Crystal record: Eu2Zn3In (Cm)

This crystal was built from EuCd2 (Imma) by replacing Cd by In, then replacing 75% of the In by Zn in an ordered pattern.

The DFT code relaxed the cell in PBEsol, with the DFT code's soft PAW datasets, plane waves to 420 eV, Gaussian smearing of 0.1 eV. A copy was also relaxed with the hybrid HSE06 and the machine-learned potential PET-OMat-S.

Computing times, on virtual CPUs of a shared AMD EPYC server
Method | k-points | One run
PBEsol | 9×9×9 | 4.6 min on 2 CPUs
r2SCAN | 9×9×9 | 3.6 min on 4 CPUs
HSE06 | 7×7×7 | 5.3 min on 16 CPUs
PET-OMat-S | n/a | under 1 s on 1 CPU
One run is the wall time to compute the 6-atom cell from scratch, at fixed geometry with those k-points, plus any analysis of its bands, orbitals and charges, which differs between methods.

PBEsol: Without U the 4f levels lie too near the Fermi level. HSE06: An open 4f shell can settle in one of several states, which need not be the lowest. HSE06 tends to make a metal's bands too wide and its moments too large, so a GGA is often nearer to measurement. Bulk Eu2Zn3In was computed with parallel spins. At its relaxed geometry under PBEsol, the lower of two antiparallel starts ends within 15 meV per magnetic atom, so the true order is left open.

{"space_group": "Cm (No. 8)", "abc_angstrom": [10.632, 4.623, 7.482], "angles": [90, 133.36, 90], "sites": [["Zn", "2a", 0.652, 0, 0.2065], ["Zn", "2a", 0.3347, 0, 0.7805], ["Zn", "2a", 0.6756, 0, 0.6123], ["In", "2a", 0.3385, 0, 0.398], ["Eu", "2a", 0.047, 0, 0.802], ["Eu", "2a", 0.9522, 0, 0.2008]]}

At 0 K, PET-OMat-S finds no imaginary vibration in a supercell of 48 atoms. Its PBEsol energy of mixing from EuIn2 and EuZn2 in the Imma structure is +6 meV/atom.

Property | Method and value
Formation energy (eV/atom) | PBEsol gives −0.365, HSE06 gives −0.332, PET-OMat-S gives −0.367
Spin moment per atom (μB) | PBEsol gives 2.36, HSE06 gives 2.43
Volume per atom (Å³) | PBEsol gives 22.28, HSE06 gives 25.12, PET-OMat-S gives 24.10
Bulk modulus (GPa) | PET-OMat-S gives 41

It has no band gap in PBEsol, and the states at the Fermi level are mainly Eu f. It has none in HSE06 either.